Relaxed structures: Sc6PtSe2

Films of Sc6PtSe2 with (10-10) faces were cut to different thicknesses. Each has the bulk's composition, and bare surfaces. Indices refer to the conventional cell of the ordered crystal (P-62m). The in-plane lattice was held at the bulk's, and all atoms relaxed.

The (10-10) surface of Sc6PtSe2 (P-62m), 6.5 Å film, relaxed in r2SCAN:
9
Lattice="3.7175 0 0 0 7.5148 0 0 0 18.1899" pbc="T T F"
Sc 0 5.555 6.697
Se 1.859 0.035 7.131
Sc 1.859 2.885 7.268
Sc 0 0.621 9.095
Pt 0 3.318 9.095
Sc 1.859 5.413 9.095
Sc 1.859 2.885 10.921
Se 1.859 0.035 11.059
Sc 0 5.555 11.493

The (10-10) surface of Sc6PtSe2 (P-62m), 6.5 Å film, relaxed in PBEsol:
9
Lattice="3.653 0 0 0 7.4508 0 0 0 18.1899" pbc="T T F"
Sc 0 5.501 6.694
Se 1.826 0.025 7.14
Sc 1.826 2.843 7.279
Sc 0 0.617 9.095
Pt 0 3.319 9.095
Sc 1.826 5.404 9.095
Sc 1.826 2.843 10.911
Se 1.826 0.025 11.05
Sc 0 5.501 11.496

The (10-10) surface of Sc6PtSe2 (P-62m), 12.9 Å film, relaxed in r2SCAN:
18
Lattice="3.7175 0 0 0 7.5148 0 0 0 24.6425" pbc="T T F"
Sc 0 5.543 6.787
Se 1.859 0.016 7.149
Sc 1.859 2.699 7.224
Pt 0 3.654 8.755
Sc 0 0.691 9.199
Sc 1.859 5.592 9.191
Sc 1.859 2.838 10.627
Se 1.859 0.004 11.281
Sc 0 5.266 11.735
Sc 0 1.508 12.907
Se 1.859 3.761 13.362
Sc 1.859 6.595 14.015
Sc 0 4.449 15.443
Sc 1.859 1.834 15.451
Pt 0 7.411 15.887
Sc 1.859 6.456 17.419
Se 1.859 3.773 17.493
Sc 0 1.786 17.856

The (10-10) surface of Sc6PtSe2 (P-62m), 12.9 Å film, relaxed in PBEsol:
18
Lattice="3.653 0 0 0 7.4508 0 0 0 24.6425" pbc="T T F"
Sc 0 5.49 6.815
Se 1.826 0.018 7.193
Sc 1.826 2.669 7.288
Pt 0 3.649 8.829
Sc 0 0.673 9.221
Sc 1.826 5.573 9.207
Sc 1.826 2.783 10.664
Se 1.826 7.447 11.296
Sc 0 5.228 11.745
Sc 0 1.502 12.897
Se 1.826 3.721 13.346
Sc 1.826 6.509 13.978
Sc 1.826 1.847 15.435
Sc 0 4.399 15.421
Pt 0 7.374 15.813
Se 1.826 3.743 17.45
Sc 1.826 6.394 17.354
Sc 0 1.764 17.827

The (10-10) surface of Sc6PtSe2 (P-62m), 19.4 Å film, relaxed in r2SCAN:
27
Lattice="3.7175 0 0 0 7.5148 0 0 0 31.095" pbc="T T F"
Sc 0 5.527 6.752
Se 1.859 0.005 7.117
Sc 1.859 2.7 7.187
Pt 0 3.614 8.737
Sc 1.859 5.565 9.148
Sc 0 0.678 9.161
Sc 1.859 2.827 10.635
Se 1.859 7.512 11.234
Sc 0 5.236 11.678
Sc 0 1.54 12.924
Se 1.859 3.778 13.358
Sc 1.859 6.58 13.909
Pt 0 0.059 15.548
Sc 1.859 1.966 15.548
Sc 0 4.544 15.548
Sc 1.859 6.58 17.186
Se 1.859 3.778 17.737
Sc 0 1.54 18.171
Sc 0 5.236 19.417
Se 1.859 7.512 19.861
Sc 1.859 2.827 20.46
Sc 0 0.678 21.934
Sc 1.859 5.565 21.947
Pt 0 3.614 22.358
Sc 1.859 2.7 23.908
Se 1.859 0.005 23.978
Sc 0 5.527 24.343

The (10-10) surface of Sc6PtSe2 (P-62m), 19.4 Å film, relaxed in PBEsol:
27
Lattice="3.653 0 0 0 7.4508 0 0 0 31.095" pbc="T T F"
Sc 0 5.487 6.808
Se 1.826 0.016 7.189
Sc 1.826 2.675 7.282
Pt 0 3.629 8.837
Sc 0 0.671 9.213
Sc 1.826 5.561 9.196
Sc 1.826 2.782 10.691
Se 1.826 7.45 11.277
Sc 0 5.203 11.725
Sc 0 1.516 12.935
Se 1.826 3.725 13.375
Sc 1.826 6.494 13.906
Pt 0 0.032 15.548
Sc 1.826 1.946 15.548
Sc 0 4.467 15.548
Sc 1.826 6.494 17.189
Se 1.826 3.725 17.72
Sc 0 1.516 18.16
Sc 0 5.203 19.37
Se 1.826 7.45 19.818
Sc 1.826 2.782 20.404
Sc 0 0.671 21.882
Sc 1.826 5.561 21.899
Pt 0 3.629 22.258
Sc 1.826 2.675 23.813
Se 1.826 0.016 23.906
Sc 0 5.487 24.287
